Relaxed structures: SrCuO2

In SrCuO2, one Cu atom in 8 was replaced by Zn or As. All runs used one cell of 32 atoms, in which the atoms and the lattice relaxed.

Zn substituting for Cu in SrCuO2 (P4/mmm), 1 in 8, relaxed in r2SCAN:
{"group": "I4/mmm", "cell": {"a": 7.842, "c": 13.756}, "sites": [["Cu", "2a", 0, 0, 0], ["Cu", "4c", 0, 0.5, 0], ["Cu", "4d", 0, 0.5, 0.25], ["Cu", "4e", 0, 0, 0.2519], ["O", "8i", 0, 0.2489, 0], ["O", "8j", 0, 0.2541, 0.5], ["O", "16n", 0, 0.2499, 0.2511], ["Sr", "16m", 0.2478, 0.2478, 0.1254], ["Zn", "2b", 0, 0, 0.5]]}

Zn substituting for Cu in SrCuO2 (P4/mmm), 1 in 8, relaxed in PBEsol:
{"group": "I4/mmm", "cell": {"a": 7.801, "c": 13.661}, "sites": [["Cu", "2a", 0, 0, 0], ["Cu", "4c", 0, 0.5, 0], ["Cu", "4d", 0, 0.5, 0.25], ["Cu", "4e", 0, 0, 0.252], ["O", "8i", 0, 0.2489, 0], ["O", "8j", 0, 0.2543, 0.5], ["O", "16n", 0, 0.2499, 0.2512], ["Sr", "16m", 0.2477, 0.2477, 0.1254], ["Zn", "2b", 0, 0, 0.5]]}

Zn substituting for Cu in SrCuO2 (P4/mmm), 1 in 8, relaxed in HSE06:
{"group": "I4/mmm", "cell": {"a": 7.863, "c": 13.732}, "sites": [["Cu", "2a", 0, 0, 0], ["Cu", "4c", 0, 0.5, 0], ["Cu", "4d", 0, 0.5, 0.25], ["Cu", "4e", 0, 0, 0.2517], ["O", "8i", 0, 0.2488, 0], ["O", "8j", 0, 0.2552, 0.5], ["O", "16n", 0, 0.2507, 0.2511], ["Sr", "16m", 0.2477, 0.2477, 0.1255], ["Zn", "2b", 0, 0, 0.5]]}

As substituting for Cu in SrCuO2 (P4/mmm), 1 in 8, relaxed in r2SCAN:
{"group": "I4mm", "cell": {"a": 7.843, "c": 13.828}, "sites": [["As", "2a", 0, 0, 0.4054], ["Cu", "2a", 0, 0, 0.1277], ["Cu", "2a", 0, 0, 0.6172], ["Cu", "2a", 0, 0, 0.8777], ["Cu", "4b", 0, 0.5, 0.1261], ["Cu", "4b", 0, 0.5, 0.3765], ["O", "8d", 0, 0.2381, 0.3699], ["O", "8d", 0, 0.2496, 0.1268], ["O", "8d", 0, 0.2498, 0.8779], ["O", "8d", 0, 0.2536, 0.6246], ["Sr", "8c", 0.2451, 0.2451, 0.0043], ["Sr", "8c", 0.2474, 0.2474, 0.7496]]}

As substituting for Cu in SrCuO2 (P4/mmm), 1 in 8, relaxed in PBEsol:
{"group": "I4mm", "cell": {"a": 7.805, "c": 13.709}, "sites": [["As", "2a", 0, 0, 0.405], ["Cu", "2a", 0, 0, 0.128], ["Cu", "2a", 0, 0, 0.6144], ["Cu", "2a", 0, 0, 0.8779], ["Cu", "4b", 0, 0.5, 0.1257], ["Cu", "4b", 0, 0.5, 0.3765], ["O", "8d", 0, 0.2415, 0.3706], ["O", "8d", 0, 0.2495, 0.1273], ["O", "8d", 0, 0.2498, 0.8779], ["O", "8d", 0, 0.2532, 0.624], ["Sr", "8c", 0.2442, 0.2442, 0.0046], ["Sr", "8c", 0.247, 0.247, 0.7494]]}

As substituting for Cu in SrCuO2 (P4/mmm), 1 in 8, relaxed in HSE06:
{"group": "I4mm", "cell": {"a": 7.867, "c": 13.788}, "sites": [["As", "2a", 0, 0, 0.4071], ["Cu", "2a", 0, 0, 0.128], ["Cu", "2a", 0, 0, 0.6132], ["Cu", "2a", 0, 0, 0.878], ["Cu", "4b", 0, 0.5, 0.1262], ["Cu", "4b", 0, 0.5, 0.377], ["O", "8d", 0, 0.2319, 0.3695], ["O", "8d", 0, 0.2446, 0.8781], ["O", "8d", 0, 0.2537, 0.1266], ["O", "8d", 0, 0.2592, 0.6246], ["Sr", "8c", 0.2457, 0.2457, 0.004], ["Sr", "8c", 0.2478, 0.2478, 0.7503]]}
